Relaxed structures: SrAu2Al2

Films of SrAu2Al2 with (100) faces were cut to different thicknesses. Each has the bulk's composition, and bare surfaces. The in-plane lattice was held at the bulk's, and all atoms relaxed.

The (100) surface of SrAu2Al2 (P4/nmm), 4.4 Å film, relaxed in r2SCAN:
10
Lattice="4.4742 0 0 0 10.6032 0 0 0 15.2209" pbc="T T F"
Sr 2.237 2.279 6.3
Al 2.237 9.395 6.309
Au 0 10.535 6.537
Al 0 5.73 6.843
Au 2.237 6.993 6.998
Au 0 3.611 8.223
Al 2.237 4.873 8.378
Au 2.237 0.068 8.684
Al 0 1.209 8.911
Sr 0 8.325 8.921

The (100) surface of SrAu2Al2 (P4/nmm), 4.4 Å film, relaxed in PBEsol:
10
Lattice="4.4418 0 0 0 10.5502 0 0 0 15.2209" pbc="T T F"
Sr 2.221 2.258 6.317
Al 2.221 9.344 6.289
Au 0 10.492 6.565
Al 0 5.713 6.818
Au 2.221 6.958 7.016
Au 0 3.592 8.205
Al 2.221 4.837 8.403
Au 2.221 0.058 8.656
Al 0 1.207 8.931
Sr 0 8.292 8.904

The (100) surface of SrAu2Al2 (P4/nmm), 6.7 Å film, relaxed in r2SCAN:
15
Lattice="4.4742 0 0 0 10.6032 0 0 0 17.4419" pbc="T T F"
Al 2.237 9.393 6.325
Sr 2.237 2.469 6.449
Au 0 10.564 6.484
Au 2.237 6.799 6.745
Al 0 5.432 6.825
Al 0 1.2 8.721
Au 0 3.701 8.721
Al 2.237 5.146 8.721
Sr 0 8.163 8.721
Au 2.237 10.589 8.721
Al 0 5.432 10.617
Au 2.237 6.799 10.697
Sr 2.237 2.469 10.993
Au 0 10.564 10.958
Al 2.237 9.393 11.117

The (100) surface of SrAu2Al2 (P4/nmm), 6.7 Å film, relaxed in PBEsol:
15
Lattice="4.4418 0 0 0 10.5502 0 0 0 17.4419" pbc="T T F"
Al 2.221 9.321 6.336
Sr 2.221 2.451 6.482
Au 0 10.503 6.526
Au 2.221 6.76 6.739
Al 0 5.42 6.8
Al 0 1.227 8.721
Au 0 3.714 8.721
Al 2.221 5.122 8.721
Sr 0 8.107 8.721
Au 2.221 10.541 8.721
Al 0 5.42 10.641
Au 2.221 6.76 10.703
Au 0 10.503 10.916
Sr 2.221 2.451 10.96
Al 2.221 9.321 11.106

The (100) surface of SrAu2Al2 (P4/nmm), 8.9 Å film, relaxed in r2SCAN:
20
Lattice="4.4742 0 0 0 10.6032 0 0 0 19.6628" pbc="T T F"
Al 2.237 9.344 6.258
Sr 2.237 2.542 6.488
Au 0 10.54 6.5
Al 0 5.416 6.756
Au 2.237 6.777 6.754
Au 2.237 10.544 8.64
Al 0 1.242 8.722
Au 0 3.788 8.723
Sr 0 8.088 8.718
Al 2.237 5.247 8.846
Al 0 5.356 10.817
Sr 2.237 2.515 10.945
Au 2.237 6.815 10.94
Al 2.237 9.362 10.94
Au 0 0.059 11.023
Au 0 3.826 12.909
Al 2.237 5.188 12.907
Au 2.237 0.063 13.163
Sr 0 8.061 13.174
Al 0 1.259 13.404

The (100) surface of SrAu2Al2 (P4/nmm), 8.9 Å film, relaxed in PBEsol:
20
Lattice="4.4418 0 0 0 10.5502 0 0 0 19.6628" pbc="T T F"
Al 2.221 9.281 6.275
Sr 2.221 2.523 6.529
Au 0 10.487 6.537
Al 0 5.392 6.75
Au 2.221 6.736 6.757
Au 2.221 10.492 8.638
Al 0 1.246 8.745
Au 0 3.775 8.728
Sr 0 8.039 8.72
Al 2.221 5.213 8.847
Al 0 5.337 10.816
Sr 2.221 2.511 10.943
Au 2.221 6.776 10.934
Al 2.221 9.305 10.918
Au 0 0.058 11.025
Au 0 3.814 12.906
Al 2.221 5.158 12.913
Au 2.221 0.063 13.126
Sr 0 8.027 13.134
Al 0 1.269 13.388

The (100) surface of SrAu2Al2 (P4/nmm), 8.9 Å film, relaxed in r2SCAN+SOC:
20
Lattice="4.4616 0 0 0 10.5728 0 0 0 19.6628" pbc="T T F"
Al 2.231 9.306 6.287
Sr 2.231 2.536 6.49
Au 0 10.508 6.535
Al 0 5.414 6.733
Au 2.231 6.743 6.739
Al 0 1.26 8.731
Au 0 3.804 8.716
Sr 0 8.054 8.721
Au 2.231 10.523 8.654
Al 2.231 5.234 8.833
Al 0 5.339 10.83
Sr 2.231 2.519 10.942
Au 2.231 6.769 10.947
Al 2.231 9.313 10.932
Au 0 0.05 11.009
Au 0 3.83 12.924
Al 2.231 5.159 12.93
Au 2.231 0.065 13.128
Sr 0 8.037 13.173
Al 0 1.266 13.376
